Relaxed structures: Pt2Ag

In Pt2Ag, every Ag atom was replaced by Rh, Cd or Au. Each began in the structure of Pt2Ag, and the atoms and the lattice relaxed within its symmetry.

Pt2Ag (P-3m1), relaxed in LDA (VASP):
{"group": "P-3m1", "cell": {"a": 2.744, "c": 6.957}, "sites": [["Ag", "1a", 0, 0, 0], ["Pt", "2d", "1/3", "2/3", 0.3339]]}

Pt2Ag (P-3m1), relaxed in MS0 (VASP):
{"group": "P-3m1", "cell": {"a": 2.742, "c": 7.015}, "sites": [["Ag", "1a", 0, 0, 0], ["Pt", "2d", "1/3", "2/3", 0.3358]]}

Pt2Ag (P-3m1), relaxed in r2SCAN+SOC (our DFT code):
{"group": "P-3m1", "cell": {"a": 2.772, "c": 7.101}, "sites": [["Ag", "1a", 0, 0, 0], ["Pt", "2d", "1/3", "2/3", 0.3351]]}

Pt2Ag (P-3m1), relaxed in HSE06 (our DFT code):
{"group": "P-3m1", "cell": {"a": 2.764, "c": 7.126}, "sites": [["Ag", "1a", 0, 0, 0], ["Pt", "2d", "1/3", "2/3", 0.3346]]}

Pt2Ag (P-3m1), relaxed in HSE12 (our DFT code):
{"group": "P-3m1", "cell": {"a": 2.757, "c": 7.153}, "sites": [["Ag", "1a", 0, 0, 0], ["Pt", "2d", "1/3", "2/3", 0.3342]]}

Pt2Ag (P-3m1), relaxed in AM05 (SIESTA):
{"group": "P-3m1", "cell": {"a": 2.755, "c": 7.0}, "sites": [["Ag", "1a", 0, 0, 0], ["Pt", "2d", "1/3", "2/3", 0.3354]]}

Pt2Rh (P-3m1), relaxed in MS0 (VASP):
{"group": "P-3m1", "cell": {"a": 2.727, "c": 6.681}, "sites": [["Pt", "2d", "1/3", "2/3", 0.3287], ["Rh", "1a", 0, 0, 0]]}

Pt2Rh (P-3m1), relaxed in r2SCAN+SOC (our DFT code):
{"group": "P-3m1", "cell": {"a": 2.759, "c": 6.733}, "sites": [["Pt", "2d", "1/3", "2/3", 0.3281], ["Rh", "1a", 0, 0, 0]]}

Pt2Rh (P-3m1), relaxed in HSE06 (our DFT code):
{"group": "P-3m1", "cell": {"a": 2.754, "c": 6.675}, "sites": [["Pt", "2d", "1/3", "2/3", 0.3274], ["Rh", "1a", 0, 0, 0]]}

Pt2Rh (P-3m1), relaxed in HSE12 (our DFT code):
{"group": "P-3m1", "cell": {"a": 2.763, "c": 6.613}, "sites": [["Pt", "2d", "1/3", "2/3", 0.326], ["Rh", "1a", 0, 0, 0]]}

Pt2Cd (P-3m1), relaxed in r2SCAN (our DFT code):
{"group": "P-3m1", "cell": {"a": 2.866, "c": 6.88}, "sites": [["Cd", "1a", 0, 0, 0], ["Pt", "2d", "1/3", "2/3", 0.3319]]}

Pt2Cd (P-3m1), relaxed in PBEsol (our DFT code):
{"group": "P-3m1", "cell": {"a": 2.841, "c": 6.862}, "sites": [["Cd", "1a", 0, 0, 0], ["Pt", "2d", "1/3", "2/3", 0.333]]}

Pt2Cd (P-3m1), relaxed in LDA (VASP):
{"group": "P-3m1", "cell": {"a": 2.824, "c": 6.842}, "sites": [["Cd", "1a", 0, 0, 0], ["Pt", "2d", "1/3", "2/3", 0.3332]]}

Pt2Cd (P-3m1), relaxed in MS0 (VASP):
{"group": "P-3m1", "cell": {"a": 2.821, "c": 6.899}, "sites": [["Cd", "1a", 0, 0, 0], ["Pt", "2d", "1/3", "2/3", 0.3349]]}

Pt2Cd (P-3m1), relaxed in r2SCAN+SOC (our DFT code):
{"group": "P-3m1", "cell": {"a": 2.867, "c": 6.876}, "sites": [["Cd", "1a", 0, 0, 0], ["Pt", "2d", "1/3", "2/3", 0.3331]]}

Pt2Cd (P-3m1), relaxed in HSE06 (our DFT code):
{"group": "P-3m1", "cell": {"a": 2.875, "c": 6.828}, "sites": [["Cd", "1a", 0, 0, 0], ["Pt", "2d", "1/3", "2/3", 0.3325]]}

Pt2Cd (P-3m1), relaxed in HSE12 (our DFT code):
{"group": "P-3m1", "cell": {"a": 2.875, "c": 6.81}, "sites": [["Cd", "1a", 0, 0, 0], ["Pt", "2d", "1/3", "2/3", 0.3322]]}

Pt2Au (P-3m1), relaxed in MS0 (VASP):
{"group": "P-3m1", "cell": {"a": 2.77, "c": 6.924}, "sites": [["Au", "1a", 0, 0, 0], ["Pt", "2d", "1/3", "2/3", 0.3373]]}

Pt2Au (P-3m1), relaxed in HSE06 (our DFT code):
{"group": "P-3m1", "cell": {"a": 2.794, "c": 7.036}, "sites": [["Au", "1a", 0, 0, 0], ["Pt", "2d", "1/3", "2/3", 0.3369]]}

Pt2Au (P-3m1), relaxed in HSE12 (our DFT code):
{"group": "P-3m1", "cell": {"a": 2.789, "c": 7.043}, "sites": [["Au", "1a", 0, 0, 0], ["Pt", "2d", "1/3", "2/3", 0.3368]]}

Pt2Au (P-3m1), relaxed in AM05 (SIESTA):
{"group": "P-3m1", "cell": {"a": 2.791, "c": 6.947}, "sites": [["Au", "1a", 0, 0, 0], ["Pt", "2d", "1/3", "2/3", 0.3382]]}

Pt2Cd (P-3m1), held on the lattice of Pt2Ag, relaxed in r2SCAN (our DFT code):
{"group": "P-3m1", "cell": {"a": 2.773, "c": 7.099}, "sites": [["Cd", "1a", 0, 0, 0], ["Pt", "2d", "1/3", "2/3", 0.331]]}

Pt2Cd (P-3m1), held on the lattice of Pt2Ag, relaxed in PBEsol (our DFT code):
{"group": "P-3m1", "cell": {"a": 2.759, "c": 7.009}, "sites": [["Cd", "1a", 0, 0, 0], ["Pt", "2d", "1/3", "2/3", 0.3324]]}

Pt2Cd (P-3m1), held on the lattice of Pt2Ag, relaxed in LDA (VASP):
{"group": "P-3m1", "cell": {"a": 2.744, "c": 6.957}, "sites": [["Cd", "1a", 0, 0, 0], ["Pt", "2d", "1/3", "2/3", 0.3327]]}

Pt2Cd (P-3m1), held on the lattice of Pt2Ag, relaxed in MS0 (VASP):
{"group": "P-3m1", "cell": {"a": 2.742, "c": 7.015}, "sites": [["Cd", "1a", 0, 0, 0], ["Pt", "2d", "1/3", "2/3", 0.3342]]}

Pt2Cd (P-3m1), held on the lattice of Pt2Ag, relaxed in r2SCAN+SOC (our DFT code):
{"group": "P-3m1", "cell": {"a": 2.772, "c": 7.101}, "sites": [["Cd", "1a", 0, 0, 0], ["Pt", "2d", "1/3", "2/3", 0.332]]}

Pt2Cd (P-3m1), held on the lattice of Pt2Ag, relaxed in HSE06 (our DFT code):
{"group": "P-3m1", "cell": {"a": 2.764, "c": 7.126}, "sites": [["Cd", "1a", 0, 0, 0], ["Pt", "2d", "1/3", "2/3", 0.3307]]}

Pt2Cd (P-3m1), held on the lattice of Pt2Ag, relaxed in HSE12 (our DFT code):
{"group": "P-3m1", "cell": {"a": 2.757, "c": 7.153}, "sites": [["Cd", "1a", 0, 0, 0], ["Pt", "2d", "1/3", "2/3", 0.3301]]}
